Orthorhombic Zr8N8Te3Se from first principles

This crystal was derived from Zr2N2Se (P63/mmc) by replacing 75% of the Se by Te in an ordered pattern.

r2SCAN: meta-GGA DFT (VASP), gave the structure
PBEsol: plane-wave DFT (Quantum ESPRESSO), relaxed for itself
PET-OMAD-S: machine-learned potential, relaxed for itself

Computing times, on virtual CPUs of a shared Intel Xeon server
Method | k-points | One run
r2SCAN (VASP) | 9×9×9 | not given
PBEsol (Quantum ESPRESSO) | 9×9×9 | 12 min on 16 CPUs
PET-OMAD-S | n/a | under 1 s on 1 CPU
One run is the wall time to compute the 20-atom cell from scratch, at fixed geometry with those k-points, plus any analysis of its bands, orbitals and charges, which differs between methods.

The density of states is a broadened average over interpolated bands, and can be 20% or more from the value at the Fermi level itself.

data_Zr8N8Te3Se
_symmetry_space_group_name_H-M 'Imm2'
_symmetry_Int_Tables_number 44
_cell_length_a 3.693
_cell_length_b 27.768
_cell_length_c 6.405
_cell_angle_alpha 90
_cell_angle_beta 90
_cell_angle_gamma 90
loop_
_atom_site_label
_atom_site_fract_x
_atom_site_fract_y
_atom_site_fract_z
N1 0 0.409 0.668
N2 0 0.0914 0.6654
N3 0 0.1543 0.3338
N4 0 0.3453 0.3334
Te1 0 0.25 0.9993
Te2 0 0 0.9983
Se1 0 0.5 0.0011
Zr1 0 0.1694 0.6661
Zr2 0 0.3315 0.6676
Zr3 0 0.0758 0.3362
Zr4 0 0.4231 0.3307

Method | Formation energy (eV/atom) | Volume per atom (Å³) | Bulk modulus (GPa) | Density of states within 0.4 eV of E_F (states/eV per atom)
r2SCAN | −1.746 | 16.42 | n/a | 0.07
PBEsol | −1.611 | 15.98 | n/a | 0.10
PET-OMAD-S | −1.621 | 16.00 | 141 | n/a

It has no band gap in r2SCAN, and the states at the Fermi level are mainly Zr d and Te p.

At 0 K, PET-OMAD-S finds no imaginary vibration in a supercell of 80 atoms. Its r2SCAN energy of mixing from Zr2N2Se and Zr2N2Te in the P63/mmc structure is +8 meV/atom.